Relaxed structures: VSn3Se8

In VSn3Se8, every V atom was replaced by Ti, Nb, Mo or Ta. Each began in the structure of VSn3Se8, and the atoms and the lattice relaxed within its symmetry.

TiSn3Se8 (P-3m1), relaxed in rev-vdW-DF2 (VASP):
{"group": "P-3m1", "cell": {"a": 3.791, "c": 24.285}, "sites": [["Se", "2d", "1/3", "2/3", 0.0669], ["Se", "2d", "1/3", "2/3", 0.3225], ["Se", "2d", "1/3", "2/3", 0.559], ["Se", "2d", "1/3", "2/3", 0.8113], ["Sn", "1a", 0, 0, 0], ["Sn", "2c", 0, 0, 0.2556], ["Ti", "1b", 0, 0, 0.5]]}

MoSn3Se8 (P-3m1), unstable to distortion according to a learned potential, relaxed in rev-vdW-DF2 (VASP):
{"group": "P-3m1", "cell": {"a": 3.751, "c": 24.346}, "sites": [["Mo", "1b", 0, 0, 0.5], ["Se", "2d", "1/3", "2/3", 0.0673], ["Se", "2d", "1/3", "2/3", 0.3251], ["Se", "2d", "1/3", "2/3", 0.5609], ["Se", "2d", "1/3", "2/3", 0.8095], ["Sn", "1a", 0, 0, 0], ["Sn", "2c", 0, 0, 0.2577]]}
